Relaxed structures: NbCo4Al

A uniaxial stress strained NbCo4Al along [001]. Positive strain is tensile. The atoms and the rest of the lattice relaxed, so that the only stress is the imposed one.

NbCo4Al (F-43m), relaxed in SG4 (VASP):
{"group": "F-43m", "cell": {"a": 6.559}, "sites": [["Al", "4d", 0.25, 0.25, 0.75], ["Co", "16e", 0.1239, 0.1239, 0.3761], ["Nb", "4a", 0, 0, 0]]}

NbCo4Al (F-43m), -1.5% uniaxial strain along [001], relaxed in r2SCAN (our DFT code):
{"group": "I-4m2", "cell": {"a": 4.678, "c": 6.482}, "sites": [["Al", "2d", 0, 0.5, 0.75], ["Co", "8i", 0, 0.2481, 0.3768], ["Nb", "2a", 0, 0, 0]]}

NbCo4Al (F-43m), -1.5% uniaxial strain along [001], relaxed in PBEsol (our DFT code):
{"group": "I-4m2", "cell": {"a": 4.665, "c": 6.464}, "sites": [["Al", "2d", 0, 0.5, 0.75], ["Co", "8i", 0, 0.2484, 0.3766], ["Nb", "2a", 0, 0, 0]]}

NbCo4Al (F-43m), -1.5% uniaxial strain along [001], relaxed in LDA (VASP):
{"group": "I-4m2", "cell": {"a": 4.624, "c": 6.407}, "sites": [["Al", "2d", 0, 0.5, 0.75], ["Co", "8i", 0, 0.2484, 0.3766], ["Nb", "2a", 0, 0, 0]]}

NbCo4Al (F-43m), -1.5% uniaxial strain along [001], relaxed in SG4 (VASP):
{"group": "I-4m2", "cell": {"a": 4.663, "c": 6.461}, "sites": [["Al", "2d", 0, 0.5, 0.75], ["Co", "8i", 0, 0.2484, 0.3766], ["Nb", "2a", 0, 0, 0]]}

NbCo4Al (F-43m), -1.5% uniaxial strain along [001], relaxed in HSE06 (our DFT code):
{"group": "I-4m2", "cell": {"a": 4.656, "c": 6.452}, "sites": [["Al", "2c", 0, 0.5, 0.25], ["Co", "8i", 0, 0.2473, 0.6228], ["Nb", "2a", 0, 0, 0]]}

NbCo4Al (F-43m), -0.75% uniaxial strain along [001], relaxed in r2SCAN (our DFT code):
{"group": "I-4m2", "cell": {"a": 4.665, "c": 6.531}, "sites": [["Al", "2d", 0, 0.5, 0.75], ["Co", "8i", 0, 0.2478, 0.3765], ["Nb", "2a", 0, 0, 0]]}

NbCo4Al (F-43m), -0.75% uniaxial strain along [001], relaxed in PBEsol (our DFT code):
{"group": "I-4m2", "cell": {"a": 4.652, "c": 6.513}, "sites": [["Al", "2d", 0, 0.5, 0.75], ["Co", "8i", 0, 0.2481, 0.3764], ["Nb", "2a", 0, 0, 0]]}

NbCo4Al (F-43m), -0.75% uniaxial strain along [001], relaxed in LDA (VASP):
{"group": "I-4m2", "cell": {"a": 4.612, "c": 6.456}, "sites": [["Al", "2c", 0, 0.5, 0.25], ["Co", "8i", 0, 0.2481, 0.6236], ["Nb", "2a", 0, 0, 0]]}

NbCo4Al (F-43m), -0.75% uniaxial strain along [001], relaxed in SG4 (VASP):
{"group": "I-4m2", "cell": {"a": 4.65, "c": 6.51}, "sites": [["Al", "2d", 0, 0.5, 0.75], ["Co", "8i", 0, 0.2481, 0.3763], ["Nb", "2a", 0, 0, 0]]}

NbCo4Al (F-43m), -0.75% uniaxial strain along [001], relaxed in HSE06 (our DFT code):
{"group": "I-4m2", "cell": {"a": 4.644, "c": 6.501}, "sites": [["Al", "2c", 0, 0.5, 0.25], ["Co", "8i", 0, 0.2469, 0.623], ["Nb", "2a", 0, 0, 0]]}

NbCo4Al (F-43m), +0.75% uniaxial strain along [001], relaxed in r2SCAN (our DFT code):
{"group": "I-4m2", "cell": {"a": 4.641, "c": 6.63}, "sites": [["Al", "2d", 0, 0.5, 0.75], ["Co", "8i", 0, 0.2472, 0.376], ["Nb", "2a", 0, 0, 0]]}

NbCo4Al (F-43m), +0.75% uniaxial strain along [001], relaxed in PBEsol (our DFT code):
{"group": "I-4m2", "cell": {"a": 4.628, "c": 6.611}, "sites": [["Al", "2d", 0, 0.5, 0.75], ["Co", "8i", 0, 0.2475, 0.3758], ["Nb", "2a", 0, 0, 0]]}

NbCo4Al (F-43m), +0.75% uniaxial strain along [001], relaxed in LDA (VASP):
{"group": "I-4m2", "cell": {"a": 4.587, "c": 6.553}, "sites": [["Al", "2d", 0, 0.5, 0.75], ["Co", "8i", 0, 0.2475, 0.3758], ["Nb", "2a", 0, 0, 0]]}

NbCo4Al (F-43m), +0.75% uniaxial strain along [001], relaxed in SG4 (VASP):
{"group": "I-4m2", "cell": {"a": 4.626, "c": 6.608}, "sites": [["Al", "2d", 0, 0.5, 0.75], ["Co", "8i", 0, 0.2476, 0.3758], ["Nb", "2a", 0, 0, 0]]}

NbCo4Al (F-43m), +0.75% uniaxial strain along [001], relaxed in HSE06 (our DFT code):
{"group": "I-4m2", "cell": {"a": 4.619, "c": 6.599}, "sites": [["Al", "2d", 0, 0.5, 0.75], ["Co", "8i", 0, 0.2463, 0.3763], ["Nb", "2a", 0, 0, 0]]}

NbCo4Al (F-43m), +1.5% uniaxial strain along [001], relaxed in r2SCAN (our DFT code):
{"group": "I-4m2", "cell": {"a": 4.629, "c": 6.679}, "sites": [["Al", "2d", 0, 0.5, 0.75], ["Co", "8i", 0, 0.247, 0.3757], ["Nb", "2a", 0, 0, 0]]}

NbCo4Al (F-43m), +1.5% uniaxial strain along [001], relaxed in PBEsol (our DFT code):
{"group": "I-4m2", "cell": {"a": 4.616, "c": 6.661}, "sites": [["Al", "2d", 0, 0.5, 0.75], ["Co", "8i", 0, 0.2473, 0.3756], ["Nb", "2a", 0, 0, 0]]}

NbCo4Al (F-43m), +1.5% uniaxial strain along [001], relaxed in LDA (VASP):
{"group": "I-4m2", "cell": {"a": 4.576, "c": 6.602}, "sites": [["Al", "2d", 0, 0.5, 0.75], ["Co", "8i", 0, 0.2473, 0.3756], ["Nb", "2a", 0, 0, 0]]}

NbCo4Al (F-43m), +1.5% uniaxial strain along [001], relaxed in SG4 (VASP):
{"group": "I-4m2", "cell": {"a": 4.614, "c": 6.658}, "sites": [["Al", "2d", 0, 0.5, 0.75], ["Co", "8i", 0, 0.2474, 0.3756], ["Nb", "2a", 0, 0, 0]]}

NbCo4Al (F-43m), +1.5% uniaxial strain along [001], relaxed in HSE06 (our DFT code):
{"group": "I-4m2", "cell": {"a": 4.607, "c": 6.649}, "sites": [["Al", "2d", 0, 0.5, 0.75], ["Co", "8i", 0, 0.2459, 0.376], ["Nb", "2a", 0, 0, 0]]}

NbCo4Al (F-43m), +1.5% uniaxial strain along [001], other dimensions held, relaxed in r2SCAN (our DFT code):
{"group": "I-4m2", "cell": {"a": 4.653, "c": 6.679}, "sites": [["Al", "2d", 0, 0.5, 0.75], ["Co", "8i", 0, 0.2471, 0.3759], ["Nb", "2a", 0, 0, 0]]}

NbCo4Al (F-43m), +1.5% uniaxial strain along [001], other dimensions held, relaxed in PBEsol (our DFT code):
{"group": "I-4m2", "cell": {"a": 4.64, "c": 6.661}, "sites": [["Al", "2d", 0, 0.5, 0.75], ["Co", "8i", 0, 0.2474, 0.3757], ["Nb", "2a", 0, 0, 0]]}

NbCo4Al (F-43m), +1.5% uniaxial strain along [001], other dimensions held, relaxed in LDA (VASP):
{"group": "I-4m2", "cell": {"a": 4.599, "c": 6.602}, "sites": [["Al", "2d", 0, 0.5, 0.75], ["Co", "8i", 0, 0.2474, 0.3757], ["Nb", "2a", 0, 0, 0]]}

NbCo4Al (F-43m), +1.5% uniaxial strain along [001], other dimensions held, relaxed in SG4 (VASP):
{"group": "I-4m2", "cell": {"a": 4.638, "c": 6.658}, "sites": [["Al", "2d", 0, 0.5, 0.75], ["Co", "8i", 0, 0.2475, 0.3757], ["Nb", "2a", 0, 0, 0]]}

NbCo4Al (F-43m), +1.5% uniaxial strain along [001], other dimensions held, relaxed in HSE06 (our DFT code):
{"group": "I-4m2", "cell": {"a": 4.632, "c": 6.649}, "sites": [["Al", "2d", 0, 0.5, 0.75], ["Co", "8i", 0, 0.246, 0.3762], ["Nb", "2a", 0, 0, 0]]}
